Relaxed structures: Ta2NbGe6

In Ta2NbGe6, every Ge atom was replaced by Al or Si. Each began in the structure of Ta2NbGe6, and the atoms and the lattice relaxed within its symmetry.

Ta2NbSi6 (C222), held on the lattice of Ta2NbGe6, relaxed in PBEsol (VASP):
{"group": "C222", "cell": {"a": 4.941, "b": 8.56, "c": 6.739}, "sites": [["Nb", "2c", 0, 0.5, 0.5], ["Si", "4h", 0, 0.1594, 0.5], ["Si", "8l", 0.2393, 0.0792, 0.167], ["Ta", "4k", 0.25, 0.25, 0.8346]]}
